Relaxed structures: CsHgFCl2

In CsHgFCl2, one F atom in 6 was replaced by O or S. All runs used one cell of 30 atoms, in which the atoms and the lattice relaxed.

CsHgFCl2 (P21/m), relaxed in r2SCAN:
{"group": "P2_1/m", "cell": {"a": 7.558, "b": 4.619, "c": 8.457, "beta": 105.0}, "sites": [["Cl", "2e", 0.2991, 0.25, 0.04], ["Cl", "2e", 0.3879, 0.25, 0.6159], ["Cs", "2e", 0.1252, 0.75, 0.3197], ["F", "2e", 0.1083, 0.75, 0.6965], ["Hg", "2e", 0.3931, 0.75, 0.7935]]}

CsHgFCl2 (P21/m), relaxed in r2SCAN+D4:
{"group": "P2_1/m", "cell": {"a": 7.526, "b": 4.606, "c": 8.309, "beta": 104.49}, "sites": [["Cl", "2e", 0.2977, 0.75, 0.0394], ["Cl", "2e", 0.3882, 0.75, 0.6127], ["Cs", "2e", 0.1236, 0.25, 0.3165], ["F", "2e", 0.1083, 0.25, 0.6963], ["Hg", "2e", 0.3942, 0.25, 0.792]]}

CsHgFCl2 (started in P21/m), relaxed in HSE06:
{"group": "P-1", "cell": {"a": 4.621, "b": 7.613, "c": 9.007, "alpha": 73.69, "beta": 90.0, "gamma": 89.99}, "sites": [["Cl", "2i", 0.25, 0.694, 0.0513], ["Cl", "2i", 0.2501, 0.6201, 0.6231], ["Cs", "2i", 0.2499, 0.1345, 0.6759], ["F", "2i", 0.25, 0.104, 0.2906], ["Hg", "2i", 0.2499, 0.387, 0.2048]]}

O substituting for F in CsHgFCl2 (P21/m), 1 in 6, spin-polarized, relaxed in r2SCAN:
30
Lattice="7.5078 -4.6959 0.0652 -2.2536 4.6864 8.1783 -7.4658 -9.3221 -0.0721" pbc="T T T"
Cl -5.348 -8.107 0.33
Cl 2.148 -8.17 0.357
Cl 2.165 -3.59 0.355
Hg -3.402 -3.478 1.629
Hg -3.406 -8.116 1.693
Hg 4.11 -3.578 1.742
F -1.477 -8.156 2.487
F -1.499 -3.486 2.473
F 6.048 -3.545 2.546
Cs 0.269 -10.502 2.594
Cs 0.212 -5.812 2.624
Cs 0.242 -1.186 2.601
Cl -3.751 -5.804 3.139
Cl 3.791 -1.212 3.107
Cl 3.742 -5.85 3.195
Cl -5.931 -8.279 4.937
Cl -6.098 -3.397 4.993
Cl 1.541 -3.498 5.061
Cs -2.445 -8.152 5.523
Cs -2.514 -3.463 5.544
Cs -2.432 1.177 5.522
O -8.053 -5.777 5.633
F -0.812 -5.777 5.744
F -0.79 -1.179 5.719
Hg 1.146 -5.814 6.504
Hg 1.187 -1.175 6.466
Hg -6.264 -5.854 6.566
Cl -4.27 -5.872 7.773
Cl -4.408 -1.11 7.82
Cl 3.123 -1.213 7.894

O substituting for F in CsHgFCl2 (P21/m), 1 in 6, spin-polarized, relaxed in PBEsol:
30
Lattice="7.5071 -4.6598 0.0568 -2.2762 4.6289 8.1993 -7.3386 -9.0489 -0.1076" pbc="T T T"
Cl 2.249 -8.058 0.268
Cl -5.26 -7.86 0.309
Cl 2.214 -3.565 0.342
Hg -3.372 -3.309 1.649
Hg -3.334 -7.866 1.666
Hg 4.141 -3.584 1.752
F -1.386 -7.904 2.424
Cs 0.35 -10.241 2.523
F -1.465 -3.328 2.527
Cs 0.232 -5.596 2.615
F 6.068 -3.588 2.619
Cs 0.352 -1.16 2.593
Cl -3.722 -5.602 3.126
Cl 3.841 -1.229 3.071
Cl 3.648 -5.786 3.24
Cl -6.263 -3.253 4.955
Cl 1.574 0.932 4.995
Cl 1.709 -3.396 5.059
Cs -2.339 -7.946 5.471
O -7.737 -5.323 5.459
Cs -2.231 1.265 5.498
Cs -2.607 -3.337 5.553
F -0.799 -5.524 5.717
F -0.81 -1.186 5.746
Hg -6.129 -5.728 6.548
Hg 1.122 -5.597 6.546
Hg 1.213 -1.19 6.456
Cl -4.181 -5.889 7.79
Cl -4.423 -1.097 7.801
Cl 3.064 -1.201 8.016

O substituting for F in CsHgFCl2 (P21/m), 1 in 6, spin-polarized, relaxed in r2SCAN+D4:
30
Lattice="7.4693 -4.6791 0.1167 -2.1844 4.6699 8.0269 -7.4342 -9.2992 -0.1194" pbc="T T T"
Cl -5.335 -8.083 0.282
Cl 2.127 -8.139 0.363
Cl 2.143 -3.584 0.36
Hg -3.39 -3.474 1.595
Hg -3.399 -8.096 1.659
Hg 4.087 -3.568 1.754
F -1.459 -8.139 2.435
F -1.476 -3.481 2.422
Cs 0.275 -10.472 2.529
F 6.035 -3.53 2.54
Cs 0.249 -1.186 2.531
Cs 0.218 -5.802 2.559
Cl -3.725 -5.789 3.094
Cl 3.782 -1.208 3.108
Cl 3.738 -5.833 3.198
Cl -5.863 -8.247 4.788
Cl -6.014 -3.397 4.84
Cl 1.574 -3.489 4.961
Cs -2.392 -8.138 5.449
Cs -2.38 1.176 5.444
O -7.99 -5.776 5.502
Cs -2.45 -3.454 5.472
F -0.768 -5.769 5.645
F -0.744 -1.171 5.612
Hg -6.186 -5.842 6.413
Hg 1.201 -5.804 6.388
Hg 1.239 -1.167 6.35
Cl -4.192 -5.855 7.622
Cl -4.321 -1.108 7.667
Cl 3.175 -1.203 7.783

S substituting for F in CsHgFCl2 (P21/m), 1 in 6, spin-polarized, relaxed in r2SCAN:
30
Lattice="7.5992 -4.5485 -0.0105 -2.3163 4.6157 8.5296 -7.7335 -9.315 -0.017" pbc="T T T"
Cl 2.207 -7.953 0.419
Cl 2.269 -3.485 0.402
Cl -5.381 -8.222 0.45
Hg 4.354 -3.419 1.544
Hg -3.412 -3.537 1.748
Hg -3.445 -8.086 1.811
F 6.4 -3.432 1.902
Cs 0.221 -10.349 2.249
Cs 0.354 -5.768 2.594
F -1.498 -3.564 2.581
Cs 0.308 -1.242 2.586
F -1.569 -8.008 2.702
Cl 3.976 -5.662 3.11
Cl 4.005 -1.248 3.191
Cl -3.993 -5.771 3.311
Cl 1.387 0.889 5.101
Cl -6.187 -3.086 5.317
Cl 1.023 -3.513 5.356
S -8.27 -6.271 5.589
Cs -2.771 -8.015 5.739
Cs -2.611 -3.452 5.694
Cs -3.156 0.874 5.882
F -1.127 -1.082 6.402
F -1.25 -5.789 6.713
Hg -6.458 -5.632 6.844
Hg 0.9 -1.086 6.89
Hg 0.858 -5.702 6.969
Cl 3.019 -1.179 8.001
Cl -4.465 -5.479 8.091
Cl -4.716 -1.131 8.363

S substituting for F in CsHgFCl2 (P21/m), 1 in 6, spin-polarized, relaxed in PBEsol:
30
Lattice="7.5272 -4.4623 -0.0246 -2.3162 4.5182 8.5539 -7.6551 -9.1301 0.0104" pbc="T T T"
Cl -5.327 -8.059 0.432
Cl 2.174 -7.802 0.434
Cl 2.273 -3.415 0.403
Hg 4.32 -3.393 1.597
Hg -3.364 -3.469 1.745
Hg -3.388 -7.909 1.782
F 6.376 -3.403 1.932
Cs 0.227 -10.158 2.263
Cs 0.397 -5.644 2.606
F -1.445 -3.478 2.579
Cs 0.386 -1.231 2.565
F -1.505 -7.833 2.687
Cl 3.91 -5.561 3.158
Cl 3.987 -1.211 3.17
Cl -3.949 -5.678 3.301
Cl 1.351 0.793 5.136
Cl -6.174 -3.014 5.349
Cl 0.961 -3.412 5.384
S -8.113 -6.269 5.577
Cs -2.67 -7.923 5.653
Cs -2.643 -3.395 5.691
Cs -3.182 0.895 5.923
F -1.237 -1.063 6.53
F -1.306 -5.689 6.698
Hg -6.421 -5.496 6.91
Hg 0.807 -5.569 6.968
Hg 0.811 -1.085 6.966
Cl 2.926 -1.185 8.074
Cl -4.455 -5.263 8.173
Cl -4.734 -1.065 8.403

S substituting for F in CsHgFCl2 (P21/m), 1 in 6, spin-polarized, relaxed in r2SCAN+D4:
30
Lattice="7.5325 -4.5557 0.099 -2.1719 4.6257 8.2212 -7.6807 -9.3543 -0.1227" pbc="T T T"
Cl -5.382 -8.367 0.417
Cl 2.249 -7.856 0.38
Cl 2.217 -3.526 0.352
Hg 4.285 -3.407 1.563
Hg -3.403 -3.558 1.74
Hg -3.482 -8.166 1.803
Cs 0.242 -10.336 1.887
F 6.356 -3.406 1.85
Cs 0.327 -5.791 2.472
F -1.484 -3.597 2.6
Cs 0.221 -1.22 2.592
F -1.607 -8.049 2.684
Cl 3.942 -5.666 3.105
Cl -4.003 -5.745 3.24
Cl 3.961 -1.327 3.233
Cl -6.03 -8.402 4.729
S -8.124 -6.333 5.082
Cl -6.145 -3.079 5.057
Cl 1.175 -3.6 5.15
Cs -2.497 -3.451 5.58
Cs -2.548 -8.013 5.662
Cs -2.969 0.836 5.736
F -0.845 -1.088 5.847
Hg -6.364 -5.717 6.417
Hg 1.123 -1.054 6.562
F -1.195 -5.739 6.841
Hg 0.961 -5.684 6.766
Cl -4.421 -5.562 7.735
Cl 3.18 -1.15 7.777
Cl -4.543 -1.212 8.102

S substituting for F in CsHgFCl2 (P21/m), 1 in 6, spin-polarized, relaxed in HSE06:
30
Lattice="7.6487 -4.6209 -0.1724 -2.5352 4.6512 9.044 -7.7268 -9.369 0.1726" pbc="T T T"
Cl 2.302 -3.537 0.476
Cl 2.185 -8.029 0.582
Cl -5.381 -8.306 0.673
Hg 4.321 -3.505 1.752
Hg -3.411 -8.129 1.909
Hg -3.425 -3.598 1.883
F 6.411 -3.516 1.912
Cs 0.219 -10.504 2.536
F -1.502 -3.583 2.603
F -1.529 -8.086 2.716
Cs 0.31 -1.234 2.727
Cs 0.377 -5.809 2.791
Cl 4.03 -5.705 3.262
Cl 4.011 -1.301 3.259
Cl -3.937 -5.854 3.506
Cl 1.144 0.846 5.439
Cl 0.86 -3.541 5.686
Cl -6.334 -3.08 5.768
Cs -2.942 -8.117 6.033
Cs -2.758 -3.514 6.036
S -8.362 -6.321 6.106
Cs -3.325 0.895 6.328
F -1.383 -5.898 6.917
F -1.341 -1.127 6.909
Hg 0.72 -5.756 7.186
Hg 0.678 -1.072 7.313
Hg -6.586 -5.673 7.401
Cl 2.809 -1.208 8.306
Cl -4.608 -5.412 8.614
Cl -5.025 -1.037 8.863
